Magnetic moments of CoHf3O4F6 (Fm-3m)

The starting structure is that of PbZr3O4F6 (Fm-3m), with Pb replaced by Co, and Zr replaced by Hf.

Method
VASP relaxed the atoms and the lattice in PBE+U, with PBE PAW potentials (O, F, Co, Hf_pv), a 520 eV cutoff, Gaussian smearing of 0.05 eV, U = 3.32 eV on Co d and 4×4×4 k-points along the computed cell's own vectors. r2SCAN was run once at that geometry, with no U, from the same starting spins. The spins are collinear and spin–orbit coupling is left out, so no moment has an orbital part. An atom's moment is the part within a sphere round it, so the atoms' moments needn't add up to the cell's. In a test, such moments on V to Ni lay typically 0.2 to 0.4 μB from measured ordered moments. In a test, a search of spin orders like the one below ended with antiparallel spins for three in four known antiferromagnets, and with parallel ones for seven in eight ferromagnets.

Computing times, on virtual CPUs of a shared server
Method | k-points | Work | Runs | Total CPU time
PBE+U (VASP) | 4×4×4 | 1 cell of 28 atoms, relaxed | 5 | 2 h
r2SCAN (VASP) | 4×4×4 | 1 cell of 28 atoms, fixed geometry | 1 | 81 min
A total includes any relaxation, mostly from another method's geometry, and further runs for band edges, spin states, other properties or references, whose cells and meshes can differ.

A machine-learned potential finds that the relaxed structure, once disturbed, distorts and gains about 34 meV per atom or more. The PBE+U formation energy is against the pure elements, each relaxed by the same method but with no U on Co. It includes the fitted corrections of Wang et al. (2021) that the Materials Project uses: −0.687 eV for each O, −0.462 eV for each F and −1.638 eV for each Co. In a test on known compounds, such values lay typically 0.05 eV per atom from measured enthalpies, and over 0.18 in one case of ten. It doesn't show whether the crystal is stable against other compounds.

Structure
The crystal is cubic (Fm-3m). Its 28-atom cell in extended XYZ format, in Å:
28
Lattice="0 5.3647 5.3647 5.3647 0 5.3647 5.3647 5.3647 0" pbc="T T T"
O 6.674 9.42 6.674
O 4.055 4.055 1.31
O 1.31 4.055 4.055
O 1.31 1.31 1.31
O 9.42 6.674 6.674
O 9.42 9.42 9.42
O 6.674 6.674 9.42
O 4.055 1.31 4.055
F 7.112 3.617 5.365
F 5.365 3.617 7.112
F 5.365 3.617 3.617
F 7.112 7.112 5.365
F 3.617 3.617 5.365
F 7.112 5.365 7.112
F 7.112 5.365 3.617
F 5.365 7.112 7.112
F 3.617 5.365 3.617
F 3.617 5.365 7.112
F 5.365 7.112 3.617
F 3.617 7.112 5.365
Co 8.047 8.047 8.047
Co 2.682 2.682 2.682
Hf 5.365 5.365 2.431
Hf 8.299 5.365 5.365
Hf 2.431 5.365 5.365
Hf 5.365 2.431 5.365
Hf 5.365 8.299 5.365
Hf 5.365 5.365 8.299

Spin moments in μB, in the same order of atoms:
PBE+U: 0.02 −0.02 −0.02 −0.02 0.02 0.02 0.02 −0.02 0.00 0.00 0.00 0.00 0.00 0.00 0.00 0.00 0.00 0.00 0.00 0.00 2.79 −2.79 0.00 0.00 0.00 0.00 0.00 0.00
r2SCAN: 0.02 −0.02 −0.02 −0.02 0.02 0.02 0.02 −0.02 0.00 0.00 0.00 0.00 0.00 0.00 0.00 0.00 0.00 0.00 0.00 0.00 2.76 −2.76 0.00 0.00 0.00 0.00 0.00 0.00

Results
Net spin moment of the 28-atom cell: PBE+U gives 0.00 μB, r2SCAN gives 0.00 μB
Formation energy: PBE+U gives −3.607 eV/atom
Volume: PBE+U gives 11.03 Å³ per atom

In PBE+U the state given has antiparallel spins that cancel, and a gap at the computed k-points. Its spins started with sizes of 4 μB on Co. The crystal was first relaxed from a start with parallel spins, and one other pattern of signs was then tried at that geometry. That lay 4 meV per atom of Co below the first state, so it was relaxed in its turn and is the one given. The first had parallel spins, with a net moment of 6.00 μB for this cell. So small a difference leaves the true order open. The relaxation kept the symmetry of the atoms and their starting spins. Any distortions of under 0.02 Å were then averaged out.